Relaxed structures: Ag2BiSbSe4

Films of Ag2BiSbSe4 with (110) faces were cut to different thicknesses. Each has the bulk's composition, and bare surfaces. Indices refer to the conventional cell of the ordered crystal (Imma). On the cubic axes of the simpler crystal in which Sb and Bi aren't told apart, (110) is of the type {100}. The in-plane lattice was held at the bulk's, and all atoms relaxed.

Ag2BiSbSe4 (Imma), relaxed in PBEsol:
{"group": "Imma", "cell": {"a": 8.063, "b": 8.106, "c": 11.433}, "sites": [["Ag", "4a", 0, 0, 0], ["Ag", "4d", 0.25, 0.25, 0.75], ["Bi", "4b", 0, 0, 0.5], ["Sb", "4c", 0.25, 0.25, 0.25], ["Se", "8h", 0, 0.006, 0.7564], ["Se", "8i", 0.2371, 0.25, 0.9969]]}

The (110) surface of Ag2BiSbSe4 (Imma), 5.7 Å film, relaxed in HSE06:
16
Lattice="8.2095 -0.0011 0 -0.0029 8.2095 0 0 0 16.0059" pbc="T T F"
Se 2.173 6.127 5.962
Se 2.167 1.854 6.301
Sb 3.899 8.084 6.435
Bi 8.136 0.022 6.657
Se 6.255 5.904 6.718
Se 6.331 2.167 6.984
Ag 3.58 4.235 7.14
Ag 0.095 4.251 7.262
Ag 1.851 6.007 8.744
Ag 1.868 2.522 8.866
Se 3.934 7.981 9.022
Bi 6.079 6.177 9.349
Se 0.196 8.056 9.288
Sb 6.228 2.202 9.571
Se 4.249 3.936 9.704
Se 8.185 3.927 10.044

The (110) surface of Ag2BiSbSe4 (Imma), 5.7 Å film, relaxed in PBEsol:
16
Lattice="8.0843 0.0014 0 -0.0004 8.0843 0 0 0 16.0059" pbc="T T F"
Se 2.147 6.016 5.974
Se 2.151 1.909 6.247
Sb 3.949 8.02 6.458
Se 6.135 5.781 6.655
Bi 0.011 8.076 6.684
Se 6.18 2.144 6.955
Ag 3.524 4.209 7.243
Ag 0.082 4.199 7.318
Ag 1.812 5.929 8.688
Ag 1.803 2.487 8.763
Se 3.867 7.916 9.05
Bi 6.019 6.001 9.322
Se 0.231 7.96 9.351
Sb 6.076 2.063 9.548
Se 4.102 3.86 9.759
Se 8.08 3.865 10.032

The (110) surface of Ag2BiSbSe4 (Imma), 5.7 Å film, relaxed in r2SCAN:
16
Lattice="8.2048 0.0005 0 -0.0013 8.2048 0 0 0 16.0059" pbc="T T F"
Se 2.175 6.117 5.937
Se 2.171 1.871 6.269
Sb 3.92 8.085 6.426
Bi 8.14 0.019 6.636
Se 6.252 5.875 6.727
Se 6.328 2.184 6.983
Ag 3.545 4.264 7.201
Ag 0.138 4.261 7.258
Ag 1.839 5.962 8.748
Ag 1.836 2.555 8.805
Se 3.916 7.977 9.023
Se 0.224 8.052 9.279
Bi 6.082 6.166 9.37
Sb 6.22 2.18 9.58
Se 4.229 3.93 9.737
Se 8.188 3.925 10.069

The (110) surface of Ag2BiSbSe4 (Imma), 8.6 Å film, relaxed in HSE06:
24
Lattice="8.2095 -0.0011 0 -0.0029 8.2095 0 0 0 18.8642" pbc="T T F"
Sb 3.805 0.007 6.548
Se 6.201 6.006 6.519
Bi 8.012 -0.001 6.551
Se 6.182 2.182 6.587
Ag 4.018 4.113 6.643
Ag 8.116 4.093 6.643
Se 2.098 2.052 6.701
Se 2.089 6.158 6.74
Se 4.084 0.005 9.148
Se 8.16 0.006 9.26
Ag 2.02 2.02 9.432
Sb 6.125 2.02 9.432
Ag 2.018 6.125 9.432
Bi 6.123 6.124 9.432
Se 4.089 4.033 9.604
Se 8.165 4.034 9.716
Se 1.948 6.092 12.124
Se 1.942 1.989 12.163
Ag 0.019 8.137 12.222
Ag 4.13 8.156 12.221
Se 6.067 1.858 12.278
Sb 0.235 4.033 12.316
Bi 4.237 4.04 12.313
Se 6.045 6.243 12.345

The (110) surface of Ag2BiSbSe4 (Imma), 8.6 Å film, relaxed in PBEsol:
24
Lattice="8.0843 0.0014 0 -0.0004 8.0843 0 0 0 18.8642" pbc="T T F"
Se 6.03 5.901 6.524
Bi 8.059 8.084 6.541
Sb 3.94 0.013 6.587
Se 6.019 2.168 6.594
Ag 4.015 4.049 6.736
Se 2.031 2.115 6.776
Ag 8.044 4.045 6.764
Se 2.026 5.968 6.805
Se 3.958 0.004 9.221
Se 0.021 0.004 9.265
Ag 1.99 1.99 9.432
Sb 6.032 1.991 9.432
Ag 1.989 6.032 9.432
Bi 6.032 6.033 9.432
Se 0.021 3.976 9.643
Se 3.958 3.976 9.6
Se 1.948 1.865 12.088
Se 1.953 6.096 12.059
Ag 4.019 8.021 12.1
Ag 8.048 8.017 12.128
Se 6.044 1.814 12.27
Sb 0.039 3.967 12.278
Bi 4.005 3.982 12.323
Se 6.033 6.165 12.34

The (110) surface of Ag2BiSbSe4 (Imma), 8.6 Å film, relaxed in r2SCAN:
24
Lattice="8.2048 0.0005 0 -0.0013 8.2048 0 0 0 18.8642" pbc="T T F"
Sb 3.846 0.008 6.546
Se 6.183 5.987 6.51
Bi 8.054 8.202 6.528
Se 6.163 2.19 6.576
Se 2.086 2.081 6.708
Ag 4.054 4.108 6.698
Ag 8.148 4.092 6.711
Se 2.08 6.123 6.743
Se 4.056 0.003 9.171
Se 8.183 0.004 9.257
Ag 2.019 2.02 9.432
Sb 6.121 2.02 9.432
Ag 2.018 6.122 9.432
Bi 6.121 6.122 9.432
Se 4.06 4.036 9.607
Se 8.187 4.037 9.694
Se 1.956 6.121 12.121
Se 1.952 1.958 12.156
Ag 8.187 8.137 12.166
Ag 4.094 8.152 12.153
Se 6.08 1.849 12.288
Sb 0.192 4.031 12.318
Bi 4.187 4.042 12.336
Se 6.058 6.257 12.354

The (110) surface of Ag2BiSbSe4 (Imma), 11.4 Å film, relaxed in HSE06:
32
Lattice="8.2095 -0.0011 0 -0.0029 8.2095 0 0 0 21.7224" pbc="T T F"
Se 2.307 2.134 5.741
Se 2.31 6.402 5.9
Sb 4.039 0.185 6.074
Bi 0.018 0.024 6.235
Se 6.355 2.317 6.277
Ag 3.989 4.122 6.485
Se 6.379 6.112 6.467
Ag 8.201 4.16 6.815
Ag 1.754 2.45 8.338
Ag 2.045 5.567 8.342
Se 4.157 0.276 8.685
Se 0.243 0.191 8.879
Sb 6.182 2.048 8.91
Bi 6.305 6.131 9.241
Se 4.316 4.189 9.254
Se 0.214 4.309 9.689
Se 5.878 1.762 12.033
Bi 4.055 3.88 12.481
Se 5.996 5.869 12.468
Se 1.787 1.735 12.843
Sb 8.137 4.003 12.813
Se 1.699 6.03 13.037
Ag 7.737 0.222 13.384
Ag 4.617 8.14 13.381
Ag 6.026 1.984 14.908
Ag 6.063 6.196 15.237
Se 4.074 3.805 15.255
Se 7.868 3.831 15.445
Bi 1.953 1.96 15.487
Sb 1.791 6.148 15.649
Se 3.782 7.875 15.822
Se 8.051 7.879 15.982

The (110) surface of Ag2BiSbSe4 (Imma), 11.4 Å film, relaxed in PBEsol:
32
Lattice="8.0843 0.0014 0 -0.0004 8.0843 0 0 0 21.7224" pbc="T T F"
Se 2.263 2.124 5.941
Se 2.244 6.203 5.958
Sb 4.061 0.118 6.242
Se 6.193 2.274 6.296
Bi 0.046 0.031 6.372
Se 6.216 5.943 6.478
Ag 4.027 4.092 6.584
Ag -0.001 4.053 6.802
Ag 1.948 5.365 8.329
Ag 1.649 2.417 8.438
Se 4.047 0.207 8.868
Se 0.212 0.136 9.069
Sb 6.115 2.056 9.052
Bi 6.089 6.117 9.31
Se 4.101 4.08 9.373
Se 0.168 4.173 9.776
Se 5.859 1.78 11.946
Se 5.952 5.932 12.349
Bi 3.916 3.944 12.412
Se 1.812 1.736 12.653
Sb 7.977 3.919 12.67
Se 1.741 5.985 12.854
Ag 7.615 0.3 13.284
Ag 4.668 0 13.393
Ag 5.979 1.95 14.92
Ag 5.941 6.006 15.139
Se 4.09 3.817 15.244
Bi 1.917 1.902 15.35
Se 7.759 3.84 15.427
Sb 1.83 5.971 15.481
Se 3.829 7.788 15.765
Se 7.908 7.77 15.782

The (110) surface of Ag2BiSbSe4 (Imma), 11.4 Å film, relaxed in r2SCAN:
32
Lattice="8.2048 0.0005 0 -0.0013 8.2048 0 0 0 21.7224" pbc="T T F"
Se 2.312 2.149 5.828
Se 2.294 6.366 5.908
Sb 4.05 0.164 6.129
Bi 0.009 0.023 6.278
Se 6.323 2.307 6.27
Ag 4.057 4.156 6.498
Se 6.372 6.061 6.466
Ag 0.018 4.116 6.758
Ag 1.999 5.464 8.298
Ag 1.695 2.477 8.379
Se 4.139 0.24 8.76
Se 0.225 0.174 8.952
Sb 6.172 2.057 8.972
Se 4.253 4.177 9.297
Bi 6.254 6.16 9.278
Se 0.194 4.285 9.746
Se 5.896 1.783 11.977
Bi 4.021 3.927 12.445
Se 6.004 5.928 12.425
Se 1.803 1.752 12.77
Sb 8.124 4.01 12.75
Se 1.736 6.043 12.963
Ag 7.705 0.282 13.343
Ag 4.717 8.182 13.425
Ag 6.065 1.959 14.964
Ag 6.025 6.124 15.224
Se 4.12 3.809 15.257
Bi 1.953 1.968 15.445
Se 7.874 3.859 15.453
Sb 1.812 6.132 15.593
Se 3.815 7.887 15.814
Se 8.032 7.87 15.895

The (110) surface of Ag2BiSbSe4 (Imma), 14.3 Å film, relaxed in HSE06:
40
Lattice="8.2095 -0.0011 0 -0.0029 8.2095 0 0 0 24.5806" pbc="T T F"
Se 6.161 5.991 6.431
Ag 3.98 4.097 6.53
Sb 3.796 8.183 6.452
Bi 8.127 8.173 6.455
Se 2.059 1.995 6.569
Se 6.153 2.159 6.588
Ag 8.141 4.105 6.59
Se 2.052 6.138 6.569
Se 4.024 8.17 9.044
Se 0 8.161 9.137
Sb 6.12 2.088 9.24
Bi 6.113 6.101 9.219
Ag 1.998 2.039 9.401
Se 4.117 3.986 9.367
Se 8.134 3.991 9.441
Ag 1.996 6.096 9.361
Se 1.981 6.151 12.094
Se 1.983 1.941 12.218
Bi 4.061 4.062 12.29
Sb 8.166 4.061 12.29
Ag 4.059 8.166 12.29
Ag 8.164 8.166 12.29
Se 6.138 6.182 12.362
Se 6.14 1.973 12.487
Se 8.197 4.131 15.139
Ag 6.126 2.028 15.219
Se 4.005 4.138 15.213
Ag 6.124 6.084 15.18
Sb 2.002 6.035 15.341
Bi 2.009 2.022 15.362
Se 8.119 8.172 15.444
Se 4.095 8.163 15.537
Se 6.07 1.985 18.012
Ag 8.19 4.017 17.991
Se 1.968 5.965 17.993
Se 6.063 6.128 18.012
Se 1.961 2.132 18.15
Ag 4.142 4.027 18.051
Sb 4.322 8.15 18.129
Bi 8.202 8.159 18.125

The (110) surface of Ag2BiSbSe4 (Imma), 14.3 Å film, relaxed in PBEsol:
40
Lattice="8.0843 0.0014 0 -0.0004 8.0843 0 0 0 24.5806" pbc="T T F"
Se 6.039 5.913 6.508
Sb 3.887 0.006 6.585
Se 6.028 2.154 6.637
Ag 3.996 4.058 6.648
Bi 0.015 8.079 6.56
Se 2.036 2.094 6.706
Ag 8.062 4.057 6.718
Se 2.031 5.987 6.769
Se 3.934 0.008 9.235
Se 0.052 0.005 9.302
Sb 6.032 2.04 9.346
Bi 6.033 6.017 9.336
Ag 1.985 2.028 9.432
Se 3.967 3.977 9.408
Se 0.021 3.978 9.47
Ag 1.988 6.019 9.453
Se 1.957 6.143 12.145
Se 1.958 1.854 12.178
Bi 4 4.001 12.29
Sb 8.042 4.002 12.29
Ag 4 8.043 12.29
Ag 8.042 8.044 12.29
Se 6.044 1.859 12.435
Se 6.042 6.148 12.403
Ag 6.012 1.983 15.128
Se 7.979 4.024 15.111
Ag 6.015 5.974 15.148
Bi 1.967 1.985 15.245
Se 4.033 4.025 15.172
Sb 1.968 5.963 15.234
Se 4.067 7.994 15.345
Se 7.948 7.997 15.279
Se 5.969 2.015 17.812
Ag 4.004 3.944 17.933
Ag 8.022 3.946 17.863
Se 1.972 5.848 17.943
Se 5.964 5.908 17.875
Sb 4.114 7.996 17.995
Bi 7.985 8.007 18.02
Se 1.961 2.089 18.073

The (110) surface of Ag2BiSbSe4 (Imma), 14.3 Å film, relaxed in r2SCAN:
40
Lattice="8.2048 0.0005 0 -0.0013 8.2048 0 0 0 24.5806" pbc="T T F"
Se 6.165 5.983 6.437
Sb 3.843 8.198 6.472
Bi 8.157 8.171 6.462
Se 2.066 2.043 6.576
Se 6.143 2.173 6.575
Ag 4.015 4.104 6.558
Ag 8.184 4.101 6.621
Se 2.059 6.12 6.602
Se 4.01 8.186 9.096
Se 0.02 8.181 9.177
Sb 6.118 2.076 9.251
Bi 6.117 6.097 9.251
Ag 2.004 2.047 9.39
Se 4.08 4.011 9.37
Se 8.168 4.013 9.438
Ag 2.004 6.087 9.374
Se 1.985 6.185 12.107
Se 1.987 1.916 12.2
Bi 4.059 4.06 12.29
Sb 8.162 4.06 12.29
Ag 4.059 8.163 12.29
Ag 8.161 8.163 12.29
Se 6.132 6.204 12.381
Se 6.134 1.935 12.474
Se 8.156 4.108 15.143
Ag 6.115 2.034 15.206
Se 4.038 4.11 15.21
Ag 6.115 6.074 15.191
Bi 2.001 2.023 15.33
Sb 2 6.045 15.329
Se 8.097 8.144 15.403
Se 4.108 8.139 15.485
Se 6.059 2.001 17.978
Ag 4.104 4.017 18.022
Ag 8.14 4.02 17.959
Se 1.975 5.947 18.005
Se 6.052 6.078 18.005
Se 1.954 2.138 18.144
Sb 4.275 8.127 18.109
Bi 8.166 8.155 18.119
